Relaxed structures: WMo3S3Se5

Biaxial strain was applied to WMo3S3Se5 in the (0001) plane. Positive strain is tensile. The atoms and the rest of the lattice relaxed, so that the only stress is the imposed one.

WMo3S3Se5 (P3m1), -3% biaxial strain in the (0001) plane, relaxed in PBE+D3(BJ) (VASP):
{"group": "P3m1", "cell": {"a": 3.133, "c": 25.265}, "sites": [["Mo", "1a", 0, 0, 0.6259], ["Mo", "1b", "1/3", "2/3", 0.3785], ["Mo", "1b", "1/3", "2/3", 0.8728], ["S", "1a", 0, 0, 0.4401], ["S", "1b", "1/3", "2/3", 0.1924], ["S", "1b", "1/3", "2/3", 0.6876], ["Se", "1a", 0, 0, 0.3095], ["Se", "1a", 0, 0, 0.8042], ["Se", "1a", 0, 0, 0.9412], ["Se", "1b", "1/3", "2/3", 0.0607], ["Se", "1b", "1/3", "2/3", 0.5569], ["W", "1a", 0, 0, 0.1302]]}

WMo3S3Se5 (P3m1), -1.5% biaxial strain in the (0001) plane, relaxed in PBE+D3(BJ) (VASP):
{"group": "P3m1", "cell": {"a": 3.181, "c": 25.115}, "sites": [["Mo", "1a", 0, 0, 0.6259], ["Mo", "1b", "1/3", "2/3", 0.3785], ["Mo", "1b", "1/3", "2/3", 0.8728], ["S", "1a", 0, 0, 0.4398], ["S", "1b", "1/3", "2/3", 0.192], ["S", "1b", "1/3", "2/3", 0.6873], ["Se", "1a", 0, 0, 0.3098], ["Se", "1a", 0, 0, 0.8045], ["Se", "1a", 0, 0, 0.9408], ["Se", "1b", "1/3", "2/3", 0.061], ["Se", "1b", "1/3", "2/3", 0.5573], ["W", "1a", 0, 0, 0.1302]]}

WMo3S3Se5 (P3m1), +1.5% biaxial strain in the (0001) plane, relaxed in PBE+D3(BJ) (VASP):
{"group": "P3m1", "cell": {"a": 3.278, "c": 24.835}, "sites": [["Mo", "1a", 0, 0, 0.626], ["Mo", "1b", "1/3", "2/3", 0.3785], ["Mo", "1b", "1/3", "2/3", 0.8728], ["S", "1a", 0, 0, 0.4392], ["S", "1b", "1/3", "2/3", 0.1912], ["S", "1b", "1/3", "2/3", 0.6867], ["Se", "1a", 0, 0, 0.3105], ["Se", "1a", 0, 0, 0.8052], ["Se", "1a", 0, 0, 0.9402], ["Se", "1b", "1/3", "2/3", 0.0616], ["Se", "1b", "1/3", "2/3", 0.558], ["W", "1a", 0, 0, 0.1301]]}

WMo3S3Se5 (P3m1), +3% biaxial strain in the (0001) plane, relaxed in PBE+D3(BJ) (VASP):
{"group": "P3m1", "cell": {"a": 3.326, "c": 24.703}, "sites": [["Mo", "1a", 0, 0, 0.626], ["Mo", "1b", "1/3", "2/3", 0.3785], ["Mo", "1b", "1/3", "2/3", 0.8729], ["S", "1a", 0, 0, 0.4389], ["S", "1b", "1/3", "2/3", 0.1908], ["S", "1b", "1/3", "2/3", 0.6865], ["Se", "1a", 0, 0, 0.3108], ["Se", "1a", 0, 0, 0.8056], ["Se", "1a", 0, 0, 0.9399], ["Se", "1b", "1/3", "2/3", 0.0619], ["Se", "1b", "1/3", "2/3", 0.5583], ["W", "1a", 0, 0, 0.13]]}

WMo3S3Se5 (P3m1), +3% biaxial strain in the (0001) plane, other dimensions held, relaxed in PBE+D3(BJ) (VASP):
{"group": "P3m1", "cell": {"a": 3.326, "c": 24.972}, "sites": [["Mo", "1a", 0, 0, 0.626], ["Mo", "1b", "1/3", "2/3", 0.3785], ["Mo", "1b", "1/3", "2/3", 0.8729], ["S", "1a", 0, 0, 0.4383], ["S", "1b", "1/3", "2/3", 0.1902], ["S", "1b", "1/3", "2/3", 0.6859], ["Se", "1a", 0, 0, 0.3114], ["Se", "1a", 0, 0, 0.8063], ["Se", "1a", 0, 0, 0.9393], ["Se", "1b", "1/3", "2/3", 0.0625], ["Se", "1b", "1/3", "2/3", 0.5589], ["W", "1a", 0, 0, 0.13]]}
